Relaxed structures: WN

In WN, a fraction x of the N atoms was replaced by P. Every composition used one cell of 12 atoms with 6 of these sites, and the atoms and the lattice relaxed.

WN (P-6m2), relaxed in mBEEF (VASP):
{"group": "P-6m2", "cell": {"a": 2.825, "c": 2.893}, "sites": [["N", "1d", "1/3", "2/3", 0.5], ["W", "1a", 0, 0, 0]]}

W3PN2 (P-62c), unstable to distortion according to a learned potential, relaxed in PBEsol (VASP):
{"group": "P-62c", "cell": {"a": 5.19, "c": 5.988}, "sites": [["N", "2b", 0, 0, 0.25], ["N", "2d", "1/3", "2/3", 0.75], ["P", "2c", "1/3", "2/3", 0.25], ["W", "6g", 0, 0.687, 0]]}

W3PN2 (P-62c), unstable to distortion according to a learned potential, relaxed in mBEEF (VASP):
{"group": "P-62c", "cell": {"a": 5.175, "c": 5.97}, "sites": [["N", "2b", 0, 0, 0.25], ["N", "2d", "1/3", "2/3", 0.75], ["P", "2c", "1/3", "2/3", 0.25], ["W", "6g", 0, 0.6878, 0]]}

W3P2N (P-62c), unstable to distortion according to a learned potential, relaxed in PBEsol (VASP):
{"group": "P-62c", "cell": {"a": 5.393, "c": 6.208}, "sites": [["N", "2d", "1/3", "2/3", 0.75], ["P", "2b", 0, 0, 0.25], ["P", "2c", "1/3", "2/3", 0.25], ["W", "6g", 0, 0.6513, 0]]}

W3P2N (P-62c), unstable to distortion according to a learned potential, relaxed in mBEEF (VASP):
{"group": "P-62c", "cell": {"a": 5.382, "c": 6.171}, "sites": [["N", "2d", "1/3", "2/3", 0.75], ["P", "2b", 0, 0, 0.25], ["P", "2c", "1/3", "2/3", 0.25], ["W", "6g", 0, 0.652, 0]]}

W6P5N (P-62m), relaxed in PBEsol (VASP):
{"group": "P-62m", "cell": {"a": 5.48, "c": 6.287}, "sites": [["N", "1b", 0, 0, 0.5], ["P", "1a", 0, 0, 0], ["P", "2c", "1/3", "2/3", 0], ["P", "2d", "1/3", "2/3", 0.5], ["W", "6i", 0, 0.6814, 0.2569]]}

W6P5N (P-62m), relaxed in mBEEF (VASP):
{"group": "P-62m", "cell": {"a": 5.471, "c": 6.242}, "sites": [["N", "1b", 0, 0, 0.5], ["P", "1a", 0, 0, 0], ["P", "2c", "1/3", "2/3", 0], ["P", "2d", "1/3", "2/3", 0.5], ["W", "6i", 0, 0.6806, 0.2562]]}

WP (P-6m2), relaxed in r2SCAN (VASP):
{"group": "P-6m2", "cell": {"a": 3.236, "c": 3.193}, "sites": [["P", "1d", "1/3", "2/3", 0.5], ["W", "1a", 0, 0, 0]]}

WP (P-6m2), relaxed in mBEEF (VASP):
{"group": "P-6m2", "cell": {"a": 3.209, "c": 3.166}, "sites": [["P", "1d", "1/3", "2/3", 0.5], ["W", "1a", 0, 0, 0]]}
